Relaxed structures: TiMoS4

In a sheet of TiMoS4, every Ti atom was replaced by Zr, Sn or Hf. Each began in the structure of TiMoS4, and the atoms and the in-plane lattice relaxed within its symmetry.

A sheet of TiMoS4, relaxed in PBEsol (GPAW):
6
Lattice="5.6138 0 0 0 3.1861 0 0 0 16.0647" pbc="T T F"
S 3.723 0 6.497
S 0.943 1.593 6.492
Ti 0.027 0 8.027
Mo 2.805 1.593 8.027
S 3.723 0 9.557
S 0.943 1.593 9.562

A sheet of ZrMoS4, relaxed in PBEsol (GPAW):
6
Lattice="5.8345 0 0 0 3.2988 0 0 0 16.1599" pbc="T T F"
S 1.063 1.649 6.487
S 3.782 0 6.553
Zr 0.04 0 8.08
Mo 2.911 1.649 8.08
S 3.782 0 9.607
S 1.063 1.649 9.673

A sheet of HfMoS4, held on the lattice of TiMoS4, relaxed in PBEsol (GPAW):
6
Lattice="5.6136 0 0 0 3.1875 0 0 0 16.0647" pbc="T T F"
S 0.996 1.594 6.389
S 3.661 0 6.47
Hf 0.051 0 8.027
Mo 2.797 1.594 8.027
S 3.661 0 9.585
S 0.996 1.594 9.665
